Pt8Ge3Si5 (Pm)

The starting structure is that of PtSi (Pnma), with 3/8 of the Si replaced by Ge in one ordered arrangement.

LDA: plane-wave DFT (GPAW), gave the structure
PET-MAD-S 1.6: machine-learned potential, relaxed for itself

Computing times, on virtual CPUs of a shared server
Method | k-points | One run
LDA (GPAW) | 6×8×3 | 4.2 min on 8 CPUs
PET-MAD-S 1.6 | n/a | under 1 s on 1 CPU
One run is the wall time to compute the 16-atom cell from scratch, at fixed geometry with those k-points, plus any analysis of its bands, orbitals and charges, which differs between methods.

The density of states is a broadened average over interpolated bands, and can be 20% or more from the value at the Fermi level itself. The k-mesh alone can make changes of about 3% in the density of states, so its trend here is hardly resolved.

Formation energy (eV/atom): LDA gives −0.639, PET-MAD-S 1.6 gives −0.606
Volume per atom (Å³): LDA gives 15.12, PET-MAD-S 1.6 gives 15.64
Density of states within 0.4 eV of E_F (states/eV per atom): LDA gives 0.25

It has no band gap in LDA.

At 0 K, PET-MAD-S 1.6 finds it unstable, with imaginary vibration at the zone centre (down to 25i cm⁻¹).

The crystal is monoclinic (Pm). Its primitive cell in POSCAR format:
Pt8Ge3Si5
1.0
0 5.6083 -0.0028
3.613 0 0
0 -0.046 -11.9368
Si Ge Pt
5 3 8
Direct
0.3193 0.5 0.4573
0.183 0 0.2084
0.819 0.5 0.293
0.1817 0 0.707
0.8163 0.5 0.7902
0.6814 0 0.0445
0.6822 0 0.543
0.3179 0.5 0.9562
0.4943 0 0.3469
0.4967 0.5 0.1622
0.001 0 0.3997
0.0033 0.5 0.1017
0.5014 0 0.8395
0.4979 0.5 0.656
0.995 0 0.8971
0.0095 0.5 0.5973